Computed properties of HfTaWN3 (Imm2)

This crystal was modelled from HfTaNbN3 (Imm2; itself made from NbN by substitution) by replacing Nb by W.

VASP relaxed the cell in PBEsol, with PBE PAW potentials (N, Hf_pv, Ta_pv, W_sv), a 520 eV cutoff, Gaussian smearing of 0.1 eV. A copy was also relaxed with the machine-learned potential SevenNet-0.

Computing times, on virtual CPUs of a shared server
Method | k-points | One run
PBEsol (VASP) | 12×12×12 | 84 s on 4 CPUs
r2SCAN (VASP) | 12×12×12 | 11 min on 2 CPUs
SevenNet-0 | n/a | under 1 s on 1 CPU
One run is the wall time to compute the 6-atom cell from scratch, at fixed geometry with those k-points, plus any analysis of its bands, orbitals and charges, which differs between methods.

A machine-learned potential finds that this structure, once disturbed, distorts and gains at least 53 meV per atom. The density of states is a broadened average over interpolated bands, and can be 20% or more from the value at the Fermi level itself.

The crystal is orthorhombic (Imm2). Its primitive cell in POSCAR format:
HfTaWN3
1.0
-3.0656 0 0
0 4.3786 0
1.5328 -2.1893 -4.7636
N W Hf Ta
3 1 1 1
Direct
0.0025 0.0025 0.005
0.661 0.661 0.3221
0.3409 0.3409 0.6817
0.3188 0.8188 0.6377
0.9974 0.4974 0.9947
0.6794 0.1794 0.3588

Property | Method and value
Formation energy (eV/atom) | PBEsol gives −1.032, SevenNet-0 gives −0.883
Volume per atom (Å³) | PBEsol gives 10.66, SevenNet-0 gives 10.94
Density of states at E_F (states/eV per atom) | PBEsol gives 0.37

It has no band gap in PBEsol, and the states at the Fermi level are mainly W d and Ta d.

At 0 K, SevenNet-0 finds it unstable, with imaginary vibration at the zone centre (down to 109i cm⁻¹).